Relaxed structures: MnB2

In MnB2, one Mn atom in 8 was replaced by Ti, Fe or Cu. All runs used one cell of 24 atoms, in which the atoms and the lattice relaxed.

Cu substituting for Mn in MnB2 (P6/mmm), 1 in 8, spin-polarized, relaxed in PBEsol (VASP):
{"group": "P6/mmm", "cell": {"a": 5.982, "c": 5.818}, "sites": [["B", "4h", "1/3", "2/3", 0.2498], ["B", "12o", 0.167, 0.3341, 0.2513], ["Cu", "1a", 0, 0, 0], ["Mn", "1b", 0, 0, 0.5], ["Mn", "3f", 0, 0.5, 0], ["Mn", "3g", 0, 0.5, 0.5]]}
